Relaxed structures: Ta2Nb2CN3

Films of Ta2Nb2CN3 with (010) faces were cut to different thicknesses. Each has the bulk's composition, and bare surfaces. Indices refer to the conventional cell of the ordered crystal (C2/m). The in-plane lattice was held at the bulk's, and all atoms relaxed.

The (010) surface of Ta2Nb2CN3 (C2/m), 4.5 Å film, relaxed in PBEsol (VASP):
24
Lattice="10.9568 -0.0007 0 -0.0013 5.1633 0 0 0 15.9829" pbc="T T F"
C -0.001 2.582 6.518
N 5.478 2.581 6.546
Ta 4.139 1.125 6.641
Nb 9.551 1.126 6.611
N 2.743 2.569 6.573
N 8.213 2.593 6.573
Nb 1.404 4.037 6.611
Ta 6.817 4.038 6.641
N 0 0 7.991
N 2.733 0.024 7.991
C 5.478 0 7.991
Ta 1.323 1.604 7.991
Nb 6.866 1.583 7.991
Nb 4.089 3.58 7.991
Ta 9.633 3.559 7.991
N 8.222 5.139 7.991
Ta 4.139 1.125 9.342
Ta 6.817 4.038 9.342
Nb 9.551 1.126 9.372
N 2.743 2.569 9.41
N 5.478 2.581 9.437
N 8.213 2.593 9.41
Nb 1.404 4.037 9.372
C -0.001 2.582 9.465

The (010) surface of Ta2Nb2CN3 (C2/m), 6.0 Å film, relaxed in PBEsol (VASP):
32
Lattice="10.9568 -0.0007 0 -0.0013 5.1633 0 0 0 17.4744" pbc="T T F"
C -0.001 2.582 6.416
Nb 9.56 1.125 6.555
N 2.763 2.564 6.584
N 5.478 2.581 6.615
N 8.193 2.598 6.584
Nb 1.396 4.037 6.555
Ta 4.147 1.097 6.673
Ta 6.808 4.065 6.673
N 0 0 7.866
N 2.751 0.022 7.948
Ta 1.334 1.631 7.896
Ta 9.622 3.532 7.896
N 8.205 5.14 7.948
C 5.478 0 8.02
Nb 6.853 1.636 8.017
Nb 4.102 3.527 8.017
Nb 9.581 0.945 9.458
C -0.001 2.582 9.454
N 2.727 2.559 9.526
N 8.229 2.604 9.526
Nb 1.374 4.218 9.458
Ta 4.144 0.95 9.579
N 5.478 2.581 9.608
Ta 6.812 4.212 9.579
Ta 1.331 1.484 10.801
Ta 9.625 3.679 10.801
N 0 0 10.859
N 2.715 0.017 10.89
Nb 6.875 1.456 10.919
Nb 4.081 3.707 10.919
N 8.241 5.146 10.89
C 5.478 0 11.058

The (010) surface of Ta2Nb2CN3 (C2/m), 7.5 Å film, relaxed in PBEsol (VASP):
40
Lattice="10.9568 -0.0007 0 -0.0013 5.1633 0 0 0 18.9658" pbc="T T F"
C -0.001 2.582 6.479
N 5.478 2.581 6.545
Ta 4.127 1.111 6.62
Nb 9.574 1.097 6.567
N 2.726 2.572 6.578
N 8.23 2.591 6.578
Nb 1.381 4.066 6.567
Ta 6.829 4.051 6.62
N 0 0 7.94
C 5.478 0 7.939
N 2.748 0.032 7.979
Ta 1.328 1.647 7.967
Nb 6.857 1.64 7.979
Nb 4.099 3.523 7.979
Ta 9.627 3.516 7.967
N 8.208 5.13 7.979
Ta 4.139 0.909 9.483
Nb 9.583 0.897 9.483
C -0.001 2.582 9.483
N 2.745 2.587 9.483
N 5.478 2.581 9.483
N 8.211 2.576 9.483
Nb 1.372 4.265 9.483
Ta 6.816 4.254 9.483
N 0 0 11.026
N 2.748 0.032 10.986
C 5.478 0 11.027
Ta 1.328 1.647 10.999
Nb 6.857 1.64 10.986
Nb 4.099 3.523 10.986
Ta 9.627 3.516 10.999
N 8.208 5.13 10.986
Ta 4.127 1.111 12.346
Ta 6.829 4.051 12.346
Nb 9.574 1.097 12.399
N 2.726 2.572 12.387
N 5.478 2.581 12.421
N 8.23 2.591 12.387
Nb 1.381 4.066 12.399
C -0.001 2.582 12.486
